Relaxed structures: Hf3Ti2Se10

In a sheet of Hf3Ti2Se10, one Hf atom in 6 (site 2 of 2) was replaced by In or Ta. All runs used one cell of 30 atoms, in which the atoms and the in-plane lattice relaxed.

A sheet of Hf3Ti2Se10, relaxed in PBEsol:
30
Lattice="1.8111 15.633 0 -7.2399 -0.0005 0 0 0 16.2398" pbc="T T F"
Se -5.429 10.405 6.508
Se -1.809 10.405 6.508
Se -3.619 13.615 6.534
Se 0.001 13.615 6.534
Se -3.62 1.191 6.566
Se 0 1.191 6.566
Se -5.429 4.168 6.617
Se -1.809 4.168 6.617
Se -3.62 7.172 6.554
Se 0 7.172 6.554
Hf -5.43 0.111 8.147
Hf -1.81 0.111 8.147
Ti -5.427 6.192 8.088
Ti -1.807 6.193 8.088
Hf -3.619 9.298 8.093
Hf 0.001 9.298 8.093
Hf -5.429 12.521 8.12
Hf -1.809 12.521 8.12
Ti -3.622 3.217 8.152
Ti -0.002 3.217 8.152
Se -3.62 5.241 9.623
Se 0 5.241 9.623
Se -5.429 2.237 9.685
Se -1.809 2.238 9.685
Se -5.429 8.218 9.674
Se -1.809 8.218 9.674
Se -3.619 11.427 9.706
Se 0.001 11.428 9.706
Se -5.429 14.637 9.732
Se -1.809 14.637 9.732

A sheet of Hf3Ti2Se10, relaxed in r2SCAN:
30
Lattice="1.8517 15.9883 0 -7.4003 -0.0008 0 0 0 16.2398" pbc="T T F"
Se -5.547 10.643 6.534
Se -1.847 10.644 6.534
Se -3.704 1.209 6.599
Se -0.004 1.209 6.599
Se -5.546 4.265 6.649
Se -1.846 4.265 6.649
Se -3.702 7.349 6.578
Se -0.002 7.349 6.578
Se -3.699 13.917 6.56
Se 0.001 13.918 6.56
Hf -5.552 0.096 8.145
Hf -1.852 0.097 8.145
Ti -5.521 6.345 8.083
Ti -1.821 6.345 8.083
Hf -3.697 9.526 8.095
Hf 0.003 9.527 8.095
Hf -5.549 12.805 8.12
Hf -1.849 12.806 8.12
Ti -3.729 3.278 8.157
Ti -0.029 3.278 8.157
Se -3.704 5.358 9.591
Se -0.003 5.358 9.591
Se -5.545 8.414 9.641
Se -1.845 8.414 9.641
Se -5.548 2.274 9.662
Se -1.848 2.274 9.662
Se -3.699 11.694 9.68
Se 0.002 11.694 9.68
Se -5.551 14.967 9.705
Se -1.85 14.968 9.705

A sheet of Hf3Ti2Se10, relaxed in HSE06:
30
Lattice="1.8468 15.9466 0 -7.3826 -0.0005 0 0 0 16.2398" pbc="T T F"
Se -5.535 10.613 6.526
Se -1.844 10.614 6.526
Se -3.693 1.219 6.597
Se -0.002 1.22 6.597
Se -3.692 7.313 6.578
Se -0.001 7.313 6.578
Se -3.691 13.886 6.555
Se 0.001 13.886 6.555
Se -5.534 4.252 6.652
Se -1.843 4.253 6.652
Hf -5.538 0.102 8.149
Hf -1.847 0.102 8.149
Ti -5.524 6.325 8.083
Ti -1.833 6.326 8.083
Hf -3.689 9.496 8.09
Hf 0.002 9.496 8.09
Hf -5.536 12.772 8.12
Hf -1.845 12.772 8.12
Ti -3.703 3.273 8.157
Ti -0.012 3.273 8.157
Se -3.693 5.346 9.587
Se -0.002 5.346 9.587
Se -5.534 8.379 9.643
Se -1.843 8.379 9.643
Se -5.535 2.285 9.662
Se -1.844 2.285 9.662
Se -3.69 11.659 9.685
Se 0.001 11.659 9.685
Se -5.537 14.931 9.714
Se -1.845 14.931 9.714

In substituting for Hf (site 2 of 2) in a sheet of Hf3Ti2Se10, 1 in 6, relaxed in PBEsol:
30
Lattice="1.803 15.6815 0 -7.2436 0.0037 0 0 0 16.2398" pbc="T T F"
Se -5.433 10.308 6.424
Se -3.613 7.16 6.548
Se -1.815 10.446 6.481
Se -3.579 13.722 6.521
Se -0.06 13.721 6.516
Se -3.625 1.215 6.591
Se -0.001 1.205 6.594
Se -5.44 4.182 6.618
Se -1.806 4.174 6.625
Se -0.014 7.16 6.552
Ti -5.423 6.209 8.088
Ti -1.819 6.25 8.088
Hf 0.01 9.35 8.056
Hf -3.637 9.36 8.061
In -5.439 12.564 8.12
Hf -1.817 12.562 8.12
Hf -5.447 0.093 8.184
Hf -1.8 0.082 8.179
Ti -3.618 3.192 8.152
Ti -0.014 3.234 8.151
Se -3.631 5.268 9.615
Se 0.003 5.26 9.622
Se -5.436 8.238 9.646
Se -1.813 8.227 9.649
Se -5.423 2.283 9.687
Se -1.824 2.282 9.691
Se -3.574 11.402 9.724
Se -0.055 11.402 9.719
Se -1.82 14.678 9.758
Se -5.445 14.82 9.816

In substituting for Hf (site 2 of 2) in a sheet of Hf3Ti2Se10, 1 in 6, relaxed in r2SCAN:
30
Lattice="1.8375 15.9733 0 -7.38 0.0034 0 0 0 16.2398" pbc="T T F"
Se -5.536 10.512 6.451
Se -1.849 10.637 6.502
Se -3.653 13.963 6.543
Se -0.054 13.963 6.539
Se -3.692 1.23 6.613
Se -0.001 1.22 6.611
Se -5.541 4.264 6.636
Se -1.842 4.257 6.643
Se -3.684 7.308 6.567
Se -0.011 7.306 6.571
Ti -0.011 3.284 8.15
Ti -5.528 6.334 8.09
Ti -1.852 6.37 8.084
Hf -3.706 9.545 8.065
Hf 0.012 9.537 8.061
In -5.541 12.797 8.12
Hf -1.851 12.796 8.12
Hf -5.551 0.081 8.179
Hf -1.834 0.073 8.175
Ti -3.688 3.247 8.156
Se -3.697 5.361 9.597
Se 0.002 5.353 9.604
Se -5.539 8.397 9.629
Se -1.847 8.388 9.626
Se -5.528 2.312 9.669
Se -1.856 2.31 9.673
Se -3.648 11.628 9.701
Se -0.049 11.628 9.696
Se -1.853 14.954 9.738
Se -5.546 15.083 9.789

In substituting for Hf (site 2 of 2) in a sheet of Hf3Ti2Se10, 1 in 6, relaxed in HSE06:
30
Lattice="1.8284 15.9243 0 -7.353 0.0046 0 0 0 16.2398" pbc="T T F"
Se -5.518 10.476 6.437
Se -1.844 10.605 6.489
Se -3.644 13.926 6.54
Se -0.051 13.925 6.537
Se -3.678 1.239 6.614
Se -0.001 1.232 6.612
Se -1.835 4.244 6.646
Se -5.523 4.251 6.638
Se -3.67 7.27 6.563
Se -0.014 7.267 6.567
Ti -5.512 6.317 8.084
Ti -1.848 6.347 8.089
Hf -3.696 9.516 8.057
Hf 0.01 9.508 8.054
In -5.523 12.759 8.12
Hf -1.846 12.757 8.12
Hf -5.531 0.081 8.186
Hf -1.825 0.074 8.182
Ti -3.673 3.242 8.151
Ti -0.009 3.272 8.156
Se -3.686 5.346 9.594
Se 0.002 5.339 9.602
Se -5.52 8.357 9.628
Se -1.843 8.35 9.626
Se -5.507 2.322 9.673
Se -1.851 2.32 9.676
Se -3.641 11.589 9.703
Se -0.048 11.588 9.7
Se -1.849 14.909 9.751
Se -5.527 15.042 9.803

Ta substituting for Hf (site 2 of 2) in a sheet of Hf3Ti2Se10, 1 in 6, relaxed in PBEsol:
30
Lattice="1.7951 15.5136 0 -7.1732 -0.0008 0 0 0 16.2398" pbc="T T F"
Se -3.586 1.161 6.541
Se -0.001 1.167 6.544
Se -3.591 7.133 6.541
Se 0.006 7.131 6.54
Se -1.791 10.337 6.493
Se -5.378 10.392 6.519
Se -3.627 13.479 6.535
Se 0.044 13.479 6.537
Se -5.376 4.135 6.601
Se -1.795 4.141 6.597
Hf -5.377 0.11 8.143
Hf -1.796 0.114 8.144
Ti -3.591 3.199 8.147
Ti 0.001 3.189 8.147
Ti -5.38 6.148 8.093
Ti -1.788 6.138 8.093
Hf -3.583 9.223 8.095
Hf -0.002 9.227 8.097
Ta -5.379 12.425 8.12
Hf -1.792 12.425 8.12
Se -3.584 5.197 9.643
Se -0.002 5.203 9.639
Se -5.385 2.206 9.7
Se -1.788 2.205 9.699
Se -5.378 8.17 9.695
Se -1.793 8.176 9.699
Se -3.628 11.372 9.703
Se 0.043 11.372 9.705
Se -5.379 14.458 9.72
Se -1.793 14.514 9.747

Ta substituting for Hf (site 2 of 2) in a sheet of Hf3Ti2Se10, 1 in 6, relaxed in r2SCAN:
30
Lattice="1.835 15.8832 0 -7.3398 0 0 0 0 16.2398" pbc="T T F"
Se -1.834 10.585 6.526
Se -3.669 1.173 6.572
Se 0 1.186 6.579
Se -5.502 4.237 6.629
Se -1.837 4.244 6.626
Se -3.675 7.316 6.565
Se 0.006 7.314 6.564
Se -5.505 10.649 6.552
Se -3.717 13.793 6.566
Se 0.048 13.792 6.568
Hf -5.499 0.114 8.143
Hf -1.841 0.12 8.145
Ti -5.51 6.301 8.084
Ti -1.831 6.28 8.089
Hf -3.664 9.441 8.095
Hf -0.006 9.447 8.096
Ta -5.505 12.722 8.12
Hf -1.835 12.722 8.12
Ti -3.674 3.28 8.151
Ti 0.005 3.26 8.156
Se -3.668 5.317 9.614
Se -0.003 5.324 9.611
Se -5.511 2.247 9.675
Se -1.83 2.245 9.675
Se -5.504 8.375 9.661
Se -1.836 8.387 9.668
Se -3.718 11.652 9.672
Se 0.047 11.651 9.674
Se -5.505 14.795 9.688
Se -1.836 14.859 9.714

Ta substituting for Hf (site 2 of 2) in a sheet of Hf3Ti2Se10, 1 in 6, relaxed in HSE06:
30
Lattice="1.8253 15.8224 0 -7.3076 0.0007 0 0 0 16.2398" pbc="T T F"
Se -1.826 10.543 6.512
Se -5.481 10.614 6.54
Se -3.653 1.182 6.569
Se -0.001 1.195 6.576
Se -5.477 4.219 6.634
Se -1.829 4.227 6.63
Se -3.66 7.275 6.563
Se 0.006 7.272 6.562
Se -3.705 13.743 6.557
Se 0.05 13.742 6.56
Hf -5.475 0.109 8.145
Hf -1.833 0.117 8.147
Ti -3.66 3.267 8.15
Ti -5.486 6.282 8.085
Ti -1.822 6.258 8.09
Hf -3.648 9.408 8.092
Hf -0.007 9.415 8.095
Ta -5.482 12.674 8.12
Hf -1.828 12.674 8.12
Ti 0.004 3.243 8.155
Se -3.652 5.298 9.609
Se -0.004 5.306 9.606
Se -1.821 2.249 9.677
Se -5.488 2.252 9.677
Se -5.481 8.329 9.664
Se -1.829 8.342 9.671
Se -3.707 11.605 9.68
Se 0.048 11.604 9.683
Se -5.483 14.734 9.699
Se -1.83 14.804 9.728
